Crystal record: As2SO6 (C2/c)

As2SO6 was built from Bi2SO6 (C2/c) by replacing Bi by As.

Method
We optimised the atoms and lattice with plane-wave r2SCAN in our DFT code, keeping the symmetry. We then ran the hybrid HSE06 (our DFT code) and the hybrid RS-DDH (our DFT code) on the result. For comparison we relaxed it with PBEsol (our DFT code).

Computing times, on virtual CPUs of a shared AMD EPYC server
Method | k-points | One run
r2SCAN (our DFT code) | 6×6×3 | 86 s on 1 CPU
PBEsol (our DFT code) | 6×6×3 | 56 s on 1 CPU
RS-DDH (our DFT code) | 3×3×2 | 78 s on 1 CPU
HSE06 (our DFT code) | 3×3×2 | 59 s on 1 CPU
One run is the wall time to compute the 18-atom cell from scratch, at fixed geometry with those k-points, plus any analysis of its bands, orbitals and charges, which differs between methods. One run of RS-DDH (our DFT code) leaves out the run for its permittivity. Semilocal runs correct the energies, forces and stresses of HSE06 (our DFT code) for a coarse k-mesh, and a single run's time leaves them out.

The cell's proportions changed by 38% as it relaxed. The formation energy's elemental references include the S8 molecule. RS-DDH is a range-separated dielectric-dependent hybrid on PBE, with a quarter of exact exchange within the Thomas-Fermi range and a share 1/ε∞ beyond it. By the cell's electronic permittivity in r2SCAN, 1/ε∞ is 31.1%. The HSE06 k-mesh is coarse, which can put its gap about 0.05 eV off.

Properties
Property | r2SCAN | HSE06 | PBEsol | RS-DDH
Band gap (eV) | 4.24 | 5.18 | 3.64 | 6.41
Formation energy (eV/atom) | −1.251 | n/a | −1.245 | n/a
Volume per atom (Å³) | 13.81 | n/a | 13.49 | n/a
Mean static permittivity | 8.1 | n/a | 10.7 | n/a
Bulk modulus (GPa) | n/a | n/a | 17 | n/a
Harmonic-mean electron mass (m_e) | 2.233 | 2.098 | 1.752 | n/a

In r2SCAN the gap is nearly direct; the conduction edge is mainly As p. In VASP, PBEsol gives a volume per atom of 13.19 Å³ (while in our DFT code it gives 13.49 Å³). Local-orbital LDA in the program CP2K disagrees on the volume per atom, giving 11.98 Å³.

Stability
At 0 K, r2SCAN finds no imaginary vibration at the zone centre.

Structure
Monoclinic, C2/c (No. 15), with a = 12.725 Å, b = 4.789 Å, c = 9.049 Å, β = 115.7°
O 8f (0.0296, 0.257, 0.397), 8f (0.3986, 0.115, 0.229), 8f (0.2420, 0.091, 0.393)
S 4e (0, 0.454, 1/4)
As 8f (0.1775, 0.088, 0.537)

As has 3 O at 1.80 to 1.93 Å; S has 4 O at 1.44 to 1.53 Å.